Relaxed structures: KLiZnS2

In KLiZnS2, every S atom was replaced by Se or Te. Each began in the structure of KLiZnS2, and the atoms and the lattice relaxed within its symmetry.

KLiZnS2 (I-4m2), relaxed in r2SCAN (VASP):
{"group": "I-4m2", "cell": {"a": 3.937, "c": 13.212}, "sites": [["K", "2a", 0, 0, 0], ["Li", "2d", 0, 0.5, 0.75], ["S", "4e", 0, 0, 0.3517], ["Zn", "2c", 0, 0.5, 0.25]]}

KLiZnS2 (I-4m2), relaxed in LDA (GPAW):
{"group": "I-4m2", "cell": {"a": 3.844, "c": 12.786}, "sites": [["K", "2a", 0, 0, 0], ["Li", "2d", 0, 0.5, 0.75], ["S", "4e", 0, 0, 0.3553], ["Zn", "2c", 0, 0.5, 0.25]]}

KLiZnS2 (I-4m2), relaxed in SOGGA (VASP):
{"group": "I-4m2", "cell": {"a": 3.893, "c": 13.022}, "sites": [["K", "2a", 0, 0, 0], ["Li", "2d", 0, 0.5, 0.75], ["S", "4e", 0, 0, 0.3536], ["Zn", "2c", 0, 0.5, 0.25]]}

KLiZnSe2 (I-4m2), relaxed in PBEsol (Quantum ESPRESSO):
{"group": "I-4m2", "cell": {"a": 4.06, "c": 13.591}, "sites": [["K", "2a", 0, 0, 0], ["Li", "2d", 0, 0.5, 0.75], ["Se", "4e", 0, 0, 0.3574], ["Zn", "2c", 0, 0.5, 0.25]]}

KLiZnSe2 (I-4m2), relaxed in LDA (GPAW):
{"group": "I-4m2", "cell": {"a": 3.999, "c": 13.341}, "sites": [["K", "2a", 0, 0, 0], ["Li", "2d", 0, 0.5, 0.75], ["Se", "4e", 0, 0, 0.3588], ["Zn", "2c", 0, 0.5, 0.25]]}

KLiZnSe2 (I-4m2), relaxed in SOGGA (VASP):
{"group": "I-4m2", "cell": {"a": 4.053, "c": 13.581}, "sites": [["K", "2a", 0, 0, 0], ["Li", "2d", 0, 0.5, 0.75], ["Se", "4e", 0, 0, 0.3573], ["Zn", "2c", 0, 0.5, 0.25]]}

KLiZnTe2 (I-4m2), relaxed in PBEsol (Quantum ESPRESSO):
{"group": "I-4m2", "cell": {"a": 4.33, "c": 14.634}, "sites": [["K", "2a", 0, 0, 0], ["Li", "2d", 0, 0.5, 0.75], ["Te", "4e", 0, 0, 0.3606], ["Zn", "2c", 0, 0.5, 0.25]]}

KLiZnTe2 (I-4m2), relaxed in LDA (GPAW):
{"group": "I-4m2", "cell": {"a": 4.26, "c": 14.388}, "sites": [["K", "2a", 0, 0, 0], ["Li", "2d", 0, 0.5, 0.75], ["Te", "4e", 0, 0, 0.3615], ["Zn", "2c", 0, 0.5, 0.25]]}

KLiZnTe2 (I-4m2), relaxed in SOGGA (VASP):
{"group": "I-4m2", "cell": {"a": 4.316, "c": 14.617}, "sites": [["K", "2a", 0, 0, 0], ["Li", "2d", 0, 0.5, 0.75], ["Te", "4e", 0, 0, 0.3605], ["Zn", "2c", 0, 0.5, 0.25]]}

KLiZnSe2 (I-4m2), held on the lattice of KLiZnS2, relaxed in r2SCAN (VASP):
{"group": "I-4m2", "cell": {"a": 3.937, "c": 13.211}, "sites": [["K", "2a", 0, 0, 0], ["Li", "2d", 0, 0.5, 0.75], ["Se", "4e", 0, 0, 0.361], ["Zn", "2c", 0, 0.5, 0.25]]}

KLiZnSe2 (I-4m2), held on the lattice of KLiZnS2, relaxed in PBEsol (Quantum ESPRESSO):
{"group": "I-4m2", "cell": {"a": 3.9, "c": 13.03}, "sites": [["K", "2a", 0, 0, 0], ["Li", "2d", 0, 0.5, 0.75], ["Se", "4e", 0, 0, 0.3635], ["Zn", "2c", 0, 0.5, 0.25]]}

KLiZnSe2 (I-4m2), held on the lattice of KLiZnS2, relaxed in LDA (GPAW):
{"group": "I-4m2", "cell": {"a": 3.844, "c": 12.786}, "sites": [["K", "2a", 0, 0, 0], ["Li", "2d", 0, 0.5, 0.75], ["Se", "4e", 0, 0, 0.3647], ["Zn", "2c", 0, 0.5, 0.25]]}

KLiZnSe2 (I-4m2), held on the lattice of KLiZnS2, relaxed in SOGGA (VASP):
{"group": "I-4m2", "cell": {"a": 3.893, "c": 13.021}, "sites": [["K", "2a", 0, 0, 0], ["Li", "2d", 0, 0.5, 0.75], ["Se", "4e", 0, 0, 0.3636], ["Zn", "2c", 0, 0.5, 0.25]]}
